Computed properties of TiMoCu (P4/nmm)

TiMoCu was modelled from TiWCu (P4/nmm) by replacing W by Mo.

How was it computed?
Structure relaxed by r2SCAN in our DFT code. Relaxed separately: PBEsol (our DFT code).

Computing times, on virtual CPUs of a shared AMD EPYC server
Method | k-points | One run
r2SCAN (our DFT code) | 11×11×4 | 42 s on 1 CPU
PBEsol (our DFT code) | 11×11×4 | 23 s on 1 CPU
SCAN (VASP) | 11×11×4 | not given
HSE06 (our DFT code) | 9×9×3 | 60 s on 2 CPUs
HISS+SOC (our DFT code) | 9×9×3 | 3.4 min on 8 CPUs
One run is the wall time to compute the 6-atom cell from scratch, at fixed geometry with those k-points, plus any analysis of its bands, orbitals and charges, which differs between methods.

The plasma energy is the unscreened one, from the bands' slopes on the Fermi surface, which was sampled on a fine grid of its own, and not on the k-mesh. It is not the plasmon's energy, which is shifted by transitions between bands. Among metals that have been measured, Drude fits to optical data mostly come within 10% of such values for simple and noble metals. They are up to about 40% lower for transition metals and their compounds, and lower still for strongly correlated ones. The mean over directions is a root mean square. The resistivity is only the part that phonons cause in a perfect, ordered crystal, by the Boltzmann equation with harmonic phonons and no thermal expansion. In tests, half of 74 compounds measured 1.1 to 2 times r2SCAN's value, or 1.2 to 2.1 times PBEsol's, in part from their defects. A quarter measured more, carbides often several times as much, and a few about a third less than was computed. The mean over directions is the inverse of the mean conductivity, and is near a polycrystal's value.

Where are the atoms?
The crystal is tetragonal (P4/nmm). Its primitive cell in POSCAR format:
TiMoCu
1.0
3.139 0 0
0 3.139 0
0 0 8.8171
Ti Cu Mo
2 2 2
Direct
0.5 0 0.2322
0 0.5 0.7678
0.5 0 0.9286
0 0.5 0.0714
0.5 0 0.5861
0 0.5 0.4139

What is known of its stability?
At 0 K, r2SCAN finds no imaginary vibration in a supercell of 192 atoms.

What does the calculation predict?
Method | Formation energy (eV/atom) | Volume per atom (Å³) | Resistivity from phonons at 300 K (mean over directions), in μΩ cm | Drude plasma energy (mean over directions), in eV
r2SCAN | −0.170 | 14.48 | 13.0 | 4.60
PBEsol | −0.171 | 14.19 | 12.5 | 4.64

It has no band gap in r2SCAN, and the states at the Fermi level are mainly Ti d and Mo d. It has none in HSE06 or HISS+SOC either. Local-orbital vdW-DF2 in the program SIESTA disagrees on the volume per atom, giving 15.67 Å³.